Computed properties of Li2FeCl4 (Cmmm)

This crystal was modelled from Li2CoCl4 (Cmmm) by replacing Co by Fe.

How was it computed?
Structure relaxed by PBEsol in our DFT code. Also run on that structure: PBEsol+U (VASP; U = 5.3 eV on Fe d, U = 5 eV on Co d) and r2SCAN+rVV10 (our DFT code). Relaxed separately: the machine-learned potential PET-OMat-S.

Computing times, on virtual CPUs of a shared Intel Xeon (Granite Rapids) server
Method | k-points | One run
PBEsol (our DFT code) | 7×7×11 | 1.7 min on 2 CPUs
PBEsol+U (VASP) | 7×7×11 | not given
r2SCAN+rVV10 (our DFT code) | 7×7×11 | 2.7 min on 2 CPUs
HSE06 (our DFT code) | 4×4×6 | 2 min on 6 CPUs
PET-OMat-S | n/a | under 1 s on 1 CPU
One run is the wall time to compute the 7-atom cell from scratch, at fixed geometry with those k-points, plus any analysis of its bands, orbitals and charges, which differs between methods.

The density of states is a broadened average over interpolated bands, and can be 20% or more from the value at the Fermi level itself. Bulk Li2FeCl4 was computed with parallel spins. At its relaxed geometry under PBEsol, the lower of two antiparallel starts ends within 15 meV per magnetic atom, so the true order is left open.

Where are the atoms?
Orthorhombic, Cmmm (No. 65), with a = 7.226 Å, b = 10.182 Å, c = 3.507 Å
Li 4f (1/4, 1/4, 1/2)
Cl 4h (0.236, 0, 1/2), 4i (0, 0.2394, 0)
Fe 2a (0, 0, 0)

What is known of its stability?
At 0 K, PET-OMat-S finds no imaginary vibration in a supercell of 56 atoms.

What does the calculation predict?
Property | Method and value
Band gap (eV) | PBEsol gives 0.00, PBEsol+U gives 3.30, r2SCAN+rVV10 gives 0.45
Formation energy (eV/atom) | PBEsol gives −1.380, PET-OMat-S gives −1.500
Spin moment per atom (μB) | PBEsol gives 0.57, PBEsol+U gives 0.57, r2SCAN+rVV10 gives 0.57
Volume per atom (Å³) | PBEsol gives 18.43, PET-OMat-S gives 19.53
Bulk modulus (GPa) | PET-OMat-S gives 23
Density of states at E_F (states/eV per atom) | PBEsol gives 0.59

It has no band gap in PBEsol, and the states at the Fermi level are mainly Fe d.